Relaxed structures: Ba2CaPd3O6

In Ba2CaPd3O6, one Pd atom in 6 (site 2 of 2) was replaced by Cu or Bi. All runs used one cell of 24 atoms, in which the atoms and the lattice relaxed.

Ba2CaPd3O6 (Fmmm), relaxed in N12 (VASP):
{"group": "Fmmm", "cell": {"a": 8.718, "b": 11.398, "c": 14.951}, "sites": [["Ba", "8f", 0.25, 0.25, 0.25], ["Ba", "8h", 0, 0.2361, 0], ["Ca", "8i", 0, 0, 0.3297], ["O", "16m", 0, 0.1173, 0.1962], ["O", "32p", 0.1871, 0.1172, 0.3984], ["Pd", "8g", 0.1756, 0, 0.5], ["Pd", "16n", 0.1583, 0, 0.1522]]}

Ba2CaPd3O6 (Fmmm), relaxed in r2SCAN+D3(BJ) (our DFT code):
{"group": "Fmmm", "cell": {"a": 8.728, "b": 11.402, "c": 14.947}, "sites": [["Ba", "8f", 0.25, 0.25, 0.25], ["Ba", "8h", 0, 0.2301, 0], ["Ca", "8i", 0, 0, 0.3289], ["O", "16m", 0, 0.1183, 0.1944], ["O", "32p", 0.1871, 0.1179, 0.3986], ["Pd", "8g", 0.1735, 0, 0.5], ["Pd", "16n", 0.1586, 0, 0.1515]]}

Cu substituting for Pd (site 2 of 2) in Ba2CaPd3O6 (Fmmm), 1 in 6, spin-polarized, relaxed in HSE06 (our DFT code):
24
Lattice="4.3388 -5.7698 0.0345 -4.3388 -5.7698 -0.0345 4.2797 0 -7.4562" pbc="T T T"
Ba 4.176 -8.792 -7.433
Pd 2.687 -5.77 -7.405
Ba 4.176 -2.748 -7.433
O 6.018 -7.107 -5.963
O 6.018 -4.433 -5.963
O 2.664 -7.086 -5.886
O 2.664 -4.454 -5.886
Pd -1.312 -5.77 -5.269
Cu 1.359 -5.77 -5.185
Ca 4.355 -5.77 -4.924
O 0.037 -7.089 -4.576
O 0.037 -4.45 -4.576
Ba 2.138 -8.666 -3.745
Ba 2.138 -2.874 -3.745
O 4.311 -7.1 -2.923
O 4.311 -4.44 -2.923
Ca -0.06 -5.77 -2.546
Pd -3.016 -5.77 -2.273
Pd 2.918 -5.77 -2.311
O -1.704 -7.099 -1.479
O 1.593 -7.098 -1.534
O -1.704 -4.441 -1.479
O 1.593 -4.441 -1.534
Pd 1.56 -5.77 -0.008

Cu substituting for Pd (site 2 of 2) in Ba2CaPd3O6 (Fmmm), 1 in 6, spin-polarized, relaxed in PBEsol (our DFT code):
24
Lattice="4.3117 -5.6769 0.0363 -4.3117 -5.6769 -0.0363 4.2494 0 -7.4031" pbc="T T T"
Ba 4.226 -8.707 -7.375
Ba 4.226 -2.647 -7.375
Pd 2.69 -5.677 -7.35
O 5.961 -7.017 -5.92
O 5.961 -4.337 -5.92
O 2.651 -7.003 -5.847
O 2.651 -4.351 -5.847
Pd -1.317 -5.677 -5.237
Cu 1.359 -5.677 -5.134
Ca 4.317 -5.677 -4.879
O 0.029 -7.006 -4.556
O 0.029 -4.348 -4.556
Ba 2.125 -8.525 -3.717
Ba 2.125 -2.828 -3.717
O 4.275 -7.015 -2.894
O 4.275 -4.339 -2.894
Ca -0.073 -5.677 -2.54
Pd -2.999 -5.677 -2.26
Pd 2.88 -5.677 -2.301
O -1.696 -7.014 -1.465
O 1.555 -7.009 -1.528
O -1.696 -4.34 -1.465
O 1.555 -4.345 -1.528
Pd 1.511 -5.677 -0.01

Cu substituting for Pd (site 2 of 2) in Ba2CaPd3O6 (Fmmm), 1 in 6, spin-polarized, relaxed in r2SCAN (our DFT code):
24
Lattice="4.3367 -5.7561 0.0384 -4.3367 -5.7561 -0.0384 4.271 0 -7.4507" pbc="T T T"
Ba 4.24 -8.828 -7.425
Pd 2.69 -5.756 -7.399
Ba 4.24 -2.684 -7.425
O 5.994 -7.106 -5.956
O 5.994 -4.406 -5.956
O 2.654 -7.084 -5.88
O 2.654 -4.428 -5.88
Pd -1.323 -5.756 -5.274
Cu 1.359 -5.756 -5.177
Ca 4.34 -5.756 -4.914
O 0.035 -7.085 -4.584
O 0.035 -4.427 -4.584
Ba 2.139 -8.647 -3.74
Ba 2.139 -2.866 -3.74
O 4.3 -7.102 -2.916
O 4.3 -4.41 -2.916
Ca -0.072 -5.756 -2.552
Pd -3.019 -5.756 -2.275
Pd 2.9 -5.756 -2.311
O -1.707 -7.102 -1.478
O 1.567 -7.097 -1.536
O -1.707 -4.41 -1.478
O 1.567 -4.415 -1.536
Pd 1.531 -5.756 -0.008

Cu substituting for Pd (site 2 of 2) in Ba2CaPd3O6 (Fmmm), 1 in 6, spin-polarized, relaxed in N12 (VASP):
24
Lattice="4.3172 -5.7227 0.0423 -4.3172 -5.7227 -0.0423 4.2447 0 -7.4101" pbc="T T T"
Pd 2.678 -5.723 -7.354
O 5.992 -7.068 -5.921
O 5.992 -4.377 -5.921
O 2.681 -7.042 -5.84
O 2.681 -4.403 -5.84
Pd -1.298 -5.723 -5.239
Cu 1.366 -5.723 -5.136
Ca 4.345 -5.723 -4.887
O 0.035 -7.05 -4.53
O 0.035 -4.395 -4.53
Ba 2.115 -8.592 -3.729
Ba 2.115 -2.853 -3.729
O 4.284 -7.059 -2.911
O 4.284 -4.386 -2.911
Ca -0.063 -5.723 -2.535
Pd -3.003 -5.723 -2.266
Pd 2.888 -5.723 -2.305
O -1.688 -7.056 -1.476
O 1.562 -7.059 -1.526
O -1.688 -4.389 -1.476
O 1.562 -4.386 -1.526
Ba -0.18 -8.75 -0.002
Pd 1.543 -5.723 -0.003
Ba -0.18 -2.696 -0.002

Cu substituting for Pd (site 2 of 2) in Ba2CaPd3O6 (Fmmm), 1 in 6, spin-polarized, relaxed in r2SCAN+D3(BJ) (our DFT code):
24
Lattice="4.3167 -5.7224 0.0399 -4.3167 -5.7224 -0.0399 4.2482 0 -7.415" pbc="T T T"
Ba 4.225 -8.797 -7.39
Pd 2.68 -5.722 -7.363
Ba 4.225 -2.648 -7.39
O 2.645 -7.05 -5.851
O 5.962 -7.073 -5.928
O 2.645 -4.394 -5.851
O 5.962 -4.372 -5.928
Pd -1.319 -5.722 -5.254
Cu 1.355 -5.722 -5.15
Ca 4.319 -5.722 -4.887
O 0.033 -7.052 -4.567
O 0.033 -4.393 -4.567
Ba 2.129 -8.598 -3.721
Ba 2.129 -2.847 -3.721
O 4.278 -7.069 -2.896
O 4.278 -4.375 -2.896
Ca -0.077 -5.722 -2.543
Pd -3.007 -5.722 -2.262
Pd 2.881 -5.722 -2.301
O -1.7 -7.071 -1.47
O 1.552 -7.064 -1.53
O -1.7 -4.374 -1.47
O 1.552 -4.381 -1.53
Pd 1.515 -5.722 -0.008

Bi substituting for Pd (site 2 of 2) in Ba2CaPd3O6 (Fmmm), 1 in 6, spin-polarized, relaxed in HSE06 (our DFT code):
24
Lattice="4.5639 -5.874 -0.0532 -4.5639 -5.874 0.0532 4.6539 0 -7.6068" pbc="T T T"
O 3.162 -7.272 -6.113
O 6.474 -7.197 -6.101
O 6.474 -4.551 -6.101
O 3.162 -4.476 -6.113
Bi 1.389 -5.874 -5.507
Pd 7.733 -5.874 -5.239
Ca 4.734 -5.874 -5.069
O -0.103 -7.304 -4.417
O -0.103 -4.444 -4.417
Ba 2.323 -8.851 -3.752
Ba 2.323 -2.897 -3.752
O 4.665 -7.187 -3.013
O 4.665 -4.561 -3.013
Ca 0.107 -5.874 -2.513
Pd 3.258 -5.874 -2.375
Pd -3.058 -5.874 -2.248
O 1.919 -7.193 -1.576
O 1.919 -4.555 -1.576
O -1.643 -7.183 -1.545
O -1.643 -4.565 -1.545
Ba -0.752 -9.145 -0.016
Pd -1.462 -5.874 -0.015
Pd 1.749 -5.874 -0.036
Ba -0.752 -2.603 -0.016

Bi substituting for Pd (site 2 of 2) in Ba2CaPd3O6 (Fmmm), 1 in 6, spin-polarized, relaxed in PBEsol (our DFT code):
24
Lattice="4.527 -5.7843 -0.0535 -4.527 -5.7843 0.0535 4.6174 0 -7.5397" pbc="T T T"
O 3.177 -7.197 -6.054
O 3.177 -4.371 -6.054
O 6.409 -7.114 -6.039
O 6.409 -4.454 -6.039
Bi 1.398 -5.784 -5.461
Pd -1.379 -5.784 -5.082
Ca 4.7 -5.784 -5.006
O -0.105 -7.235 -4.378
O -0.105 -4.334 -4.378
Ba 2.29 -8.705 -3.735
Ba 2.29 -2.864 -3.735
O 4.606 -7.105 -2.972
O 4.606 -4.463 -2.972
Ca 0.095 -5.784 -2.505
Pd 3.194 -5.784 -2.361
Pd -3.038 -5.784 -2.221
O 1.862 -7.111 -1.561
O 1.862 -4.458 -1.561
O -1.625 -7.096 -1.532
O -1.625 -4.473 -1.532
Ba -0.679 -9.041 -0.039
Pd -1.413 -5.784 -0.006
Pd 1.694 -5.784 -0.03
Ba -0.679 -2.528 -0.039

Bi substituting for Pd (site 2 of 2) in Ba2CaPd3O6 (Fmmm), 1 in 6, spin-polarized, relaxed in r2SCAN (our DFT code):
24
Lattice="4.5487 -5.8519 -0.054 -4.5487 -5.8519 0.054 4.6397 0 -7.594" pbc="T T T"
O 3.172 -7.268 -6.101
O 6.421 -7.19 -6.077
O 6.421 -4.513 -6.077
O 3.172 -4.435 -6.101
Bi 1.388 -5.852 -5.523
Pd 7.696 -5.852 -5.227
Ca 4.708 -5.852 -5.037
O -0.097 -7.301 -4.422
O -0.097 -4.403 -4.422
Ba 2.302 -8.801 -3.764
Ba 2.302 -2.903 -3.764
O 4.627 -7.183 -2.986
O 4.627 -4.521 -2.986
Ca 0.102 -5.852 -2.526
Pd 3.215 -5.852 -2.357
Pd -3.051 -5.852 -2.236
O 1.871 -7.19 -1.561
O 1.871 -4.514 -1.561
O -1.625 -7.172 -1.548
O -1.625 -4.531 -1.548
Ba -0.64 -9.119 -0.041
Pd -1.423 -5.852 -0.014
Pd 1.7 -5.852 -0.023
Ba -0.64 -2.584 -0.041

Bi substituting for Pd (site 2 of 2) in Ba2CaPd3O6 (Fmmm), 1 in 6, spin-polarized, relaxed in N12 (VASP):
24
Lattice="4.5347 -5.8253 -0.055 -4.5347 -5.8253 0.055 4.6276 0 -7.5606" pbc="T T T"
O 3.168 -7.237 -6.065
O 6.418 -7.156 -6.058
O 6.418 -4.494 -6.058
O 3.168 -4.414 -6.065
Bi 1.397 -5.825 -5.46
Pd -1.382 -5.825 -5.093
Ca 4.706 -5.825 -5.035
O -0.098 -7.268 -4.374
O -0.098 -4.383 -4.374
Ba 2.301 -8.774 -3.739
Ba 2.301 -2.877 -3.739
O 4.628 -7.144 -3.011
O 4.628 -4.507 -3.011
Ca 0.105 -5.825 -2.499
Pd 3.219 -5.825 -2.376
Pd -3.036 -5.825 -2.235
O 1.881 -7.152 -1.573
O 1.881 -4.499 -1.573
O -1.616 -7.14 -1.538
O -1.616 -4.511 -1.538
Ba -0.723 -9.088 -0.02
Pd -1.438 -5.825 -0.007
Pd 1.717 -5.825 -0.036
Ba -0.723 -2.562 -0.02

Bi substituting for Pd (site 2 of 2) in Ba2CaPd3O6 (Fmmm), 1 in 6, spin-polarized, relaxed in r2SCAN+D3(BJ) (our DFT code):
24
Lattice="4.5177 -5.8066 -0.0551 -4.5177 -5.8066 0.0551 4.6105 0 -7.5559" pbc="T T T"
Pd 6.278 -5.807 -7.572
O 3.153 -7.226 -6.072
O 3.153 -4.387 -6.072
O 6.358 -7.147 -6.041
O 6.358 -4.467 -6.041
Bi 1.374 -5.807 -5.512
Pd 7.634 -5.807 -5.202
Ca 4.666 -5.807 -4.997
O -0.093 -7.257 -4.411
O -0.093 -4.356 -4.411
Ba 2.281 -8.725 -3.751
Ba 2.281 -2.888 -3.751
O 4.586 -7.142 -2.955
O 4.586 -4.472 -2.955
Ca 0.102 -5.807 -2.523
Pd 3.179 -5.807 -2.332
Pd -3.032 -5.807 -2.217
O 1.842 -7.15 -1.542
O -1.607 -7.127 -1.543
O -1.607 -4.486 -1.543
O 1.842 -4.463 -1.542
Ba -0.563 -9.041 -0.056
Ba -0.563 -2.572 -0.056
Pd -1.401 -5.807 -0.015
